Relaxed structures: Nb4CN3

One point defect at a time was put into Nb4CN3: C vacancy; N vacancy (site 2 of 2). The perfect cell has 32 atoms. Its lattice was held, and the atoms relaxed.

A neutral C vacancy in Nb4CN3 (P-3m1), 32-atom cell, relaxed in PBEsol (VASP):
{"group": "P-3m1", "cell": {"a": 5.967, "c": 10.942}, "sites": [["C", "3f", 0, 0.5, 0.5], ["N", "1a", 0, 0, 0], ["N", "2c", 0, 0, 0.2512], ["N", "3e", 0, 0.5, 0], ["N", "6i", 0.0004, 0.5002, 0.248], ["Nb", "2d", "1/3", "2/3", 0.1254], ["Nb", "2d", "1/3", "2/3", 0.6209], ["Nb", "6i", 0.1663, 0.3325, 0.8735], ["Nb", "6i", 0.1681, 0.3363, 0.3772]]}

A neutral N vacancy (site 2 of 2) in Nb4CN3 (P-3m1), 32-atom cell, relaxed in PBEsol (VASP):
{"group": "P3m1", "cell": {"a": 5.967, "c": 10.942}, "sites": [["C", "1a", 0, 0, 0.5048], ["C", "3d", 0.5003, 0.0006, 0.4999], ["N", "1a", 0, 0, 0.2477], ["N", "1a", 0, 0, 0.9967], ["N", "3d", 0.0014, 0.5007, 0.7524], ["N", "3d", 0.5001, 0.0001, 0.2477], ["N", "3d", 0.5009, 0.0018, 0], ["Nb", "1b", "1/3", "2/3", 0.1251], ["Nb", "1b", "1/3", "2/3", 0.624], ["Nb", "1c", "2/3", "1/3", 0.3779], ["Nb", "1c", "2/3", "1/3", 0.8735], ["Nb", "3d", 0.1656, 0.3312, 0.3792], ["Nb", "3d", 0.1683, 0.3366, 0.8726], ["Nb", "3d", 0.333, 0.1665, 0.1248], ["Nb", "3d", 0.3362, 0.1681, 0.6228]]}
